Crystal record: NaYP4 (Amm2)

This crystal was modelled from NaYSb4 (Pm; itself made from CaSb2 by substitution) by replacing Sb by P.

Method
PBEsol: plane-wave DFT (VASP), gave the structure
SevenNet-l3i5: machine-learned potential, relaxed for itself

Computing times, on virtual CPUs of a shared server
Method | k-points | One run
PBEsol (VASP) | 11×10×10 | 6.1 min on 1 CPU
SevenNet-l3i5 | n/a | under 1 s on 1 CPU
One run is the wall time to compute the 6-atom cell from scratch, at fixed geometry with those k-points, plus any analysis of its bands, orbitals and charges, which differs between methods.

A machine-learned potential finds that this structure, once disturbed, distorts and gains at least 85 meV per atom. The density of states is a broadened average over interpolated bands, and can be 20% or more from the value at the Fermi level itself. In a related crystal, the density of states at E_F still moved on a denser k-mesh. The formation energy's elemental references include orthorhombic P.

Structure
The crystal is orthorhombic (Amm2). Its primitive cell in POSCAR format:
NaYP4
1.0
0 3.5264 0
1.7578 0 -8.5084
-2.056 0 -8.4413
Na Y P
1 1 4
Direct
0 0.1202 0.6202
0.5 0.8885 0.3885
0 0.7552 0.2552
0.5 0.2623 0.7623
0 0.4468 0.9468
0.5 0.5269 0.0269

Properties
Method | Formation energy (eV/atom) | Volume per atom (Å³) | Density of states at E_F (states/eV per atom)
PBEsol | −0.577 | 19.00 | 0.27
SevenNet-l3i5 | −0.553 | 19.89 | n/a

It has no band gap in PBEsol.

Stability
At 0 K, SevenNet-l3i5 finds it unstable, with imaginary vibration at the zone centre (down to 387i cm⁻¹).